Relaxed structures: PICl6

Hydrostatic pressure was applied to PICl6. The atoms and the lattice relaxed at each pressure.

PICl6 (P-421m), relaxed in HSE06+D3 (VASP):
{"group": "P-42_1m", "cell": {"a": 9.659, "c": 5.663}, "sites": [["Cl", "4e", 0.1859, 0.6859, 0.6444], ["Cl", "8f", 0.078, 0.8582, 0.2028], ["I", "2c", 0, 0.5, 0.6476], ["P", "2a", 0, 0, 0]]}

PICl6 (P-421m), relaxed in rev-vdW-DF2 (VASP):
{"group": "P-42_1m", "cell": {"a": 9.337, "c": 5.541}, "sites": [["Cl", "4e", 0.1955, 0.6955, 0.6608], ["Cl", "8f", 0.0862, 0.8552, 0.2149], ["I", "2c", 0, 0.5, 0.6645], ["P", "2a", 0, 0, 0]]}

PICl6 (P-421m), relaxed in r2SCAN+D3(BJ) (VASP):
{"group": "P-42_1m", "cell": {"a": 9.288, "c": 5.602}, "sites": [["Cl", "4e", 0.195, 0.695, 0.6611], ["Cl", "8f", 0.0849, 0.8554, 0.2087], ["I", "2c", 0, 0.5, 0.6636], ["P", "2a", 0, 0, 0]]}

PICl6 (P-421m), relaxed in r2SCAN+D4 (VASP):
{"group": "P-42_1m", "cell": {"a": 9.342, "c": 5.615}, "sites": [["Cl", "4e", 0.1939, 0.6939, 0.6584], ["Cl", "8f", 0.084, 0.8558, 0.2079], ["I", "2c", 0, 0.5, 0.6608], ["P", "2a", 0, 0, 0]]}

PICl6 (P-421m), at 2 GPa, relaxed in HSE06+D3 (VASP):
{"group": "P-42_1m", "cell": {"a": 9.002, "c": 5.49}, "sites": [["Cl", "4e", 0.1979, 0.6979, 0.6704], ["Cl", "8f", 0.0839, 0.8506, 0.2125], ["I", "2c", 0, 0.5, 0.6752], ["P", "2a", 0, 0, 0]]}

PICl6 (P-421m), at 2 GPa, relaxed in rev-vdW-DF2 (VASP):
{"group": "P-42_1m", "cell": {"a": 8.87, "c": 5.389}, "sites": [["Cl", "4e", 0.2042, 0.7042, 0.6824], ["Cl", "8f", 0.0886, 0.8491, 0.2245], ["I", "2c", 0, 0.5, 0.6885], ["P", "2a", 0, 0, 0]]}

PICl6 (P-421m), at 2 GPa, relaxed in r2SCAN+D3(BJ) (VASP):
{"group": "P-42_1m", "cell": {"a": 8.857, "c": 5.432}, "sites": [["Cl", "4e", 0.2029, 0.7029, 0.6796], ["Cl", "8f", 0.0872, 0.8497, 0.2181], ["I", "2c", 0, 0.5, 0.6837], ["P", "2a", 0, 0, 0]]}

PICl6 (P-421m), at 4 GPa, relaxed in HSE06+D3 (VASP):
{"group": "P-42_1m", "cell": {"a": 8.708, "c": 5.366}, "sites": [["Cl", "4e", 0.2034, 0.7034, 0.6827], ["Cl", "8f", 0.0858, 0.8468, 0.2195], ["I", "2c", 0, 0.5, 0.6881], ["P", "2a", 0, 0, 0]]}

PICl6 (P-421m), at 4 GPa, relaxed in rev-vdW-DF2 (VASP):
{"group": "P-42_1m", "cell": {"a": 8.633, "c": 5.278}, "sites": [["Cl", "4e", 0.2085, 0.7085, 0.6939], ["Cl", "8f", 0.0894, 0.8461, 0.2315], ["I", "2c", 0, 0.5, 0.7016], ["P", "2a", 0, 0, 0]]}

PICl6 (P-421m), at 4 GPa, relaxed in r2SCAN+D3(BJ) (VASP):
{"group": "P-42_1m", "cell": {"a": 8.631, "c": 5.316}, "sites": [["Cl", "4e", 0.207, 0.707, 0.69], ["Cl", "8f", 0.088, 0.8467, 0.2249], ["I", "2c", 0, 0.5, 0.6953], ["P", "2a", 0, 0, 0]]}

PICl6 (P-421m), at 8 GPa, relaxed in HSE06+D3 (VASP):
{"group": "P-42_1m", "cell": {"a": 8.377, "c": 5.185}, "sites": [["Cl", "4e", 0.2095, 0.7095, 0.6987], ["Cl", "8f", 0.0874, 0.8428, 0.2306], ["I", "2c", 0, 0.5, 0.705], ["P", "2a", 0, 0, 0]]}

PICl6 (P-421m), at 8 GPa, relaxed in rev-vdW-DF2 (VASP):
{"group": "P-42_1m", "cell": {"a": 8.344, "c": 5.121}, "sites": [["Cl", "4e", 0.2137, 0.7137, 0.7085], ["Cl", "8f", 0.09, 0.8424, 0.2417], ["I", "2c", 0, 0.5, 0.718], ["P", "2a", 0, 0, 0]]}

PICl6 (P-421m), at 8 GPa, relaxed in r2SCAN+D3(BJ) (VASP):
{"group": "P-42_1m", "cell": {"a": 8.352, "c": 5.154}, "sites": [["Cl", "4e", 0.2119, 0.7119, 0.7035], ["Cl", "8f", 0.0886, 0.8431, 0.2348], ["I", "2c", 0, 0.5, 0.7106], ["P", "2a", 0, 0, 0]]}

PICl6 (P-421m), at 8 GPa, relaxed in r2SCAN+D4 (VASP):
{"group": "P-42_1m", "cell": {"a": 8.365, "c": 5.162}, "sites": [["Cl", "4e", 0.2117, 0.7117, 0.7035], ["Cl", "8f", 0.0889, 0.8435, 0.2344], ["I", "2c", 0, 0.5, 0.7102], ["P", "2a", 0, 0, 0]]}
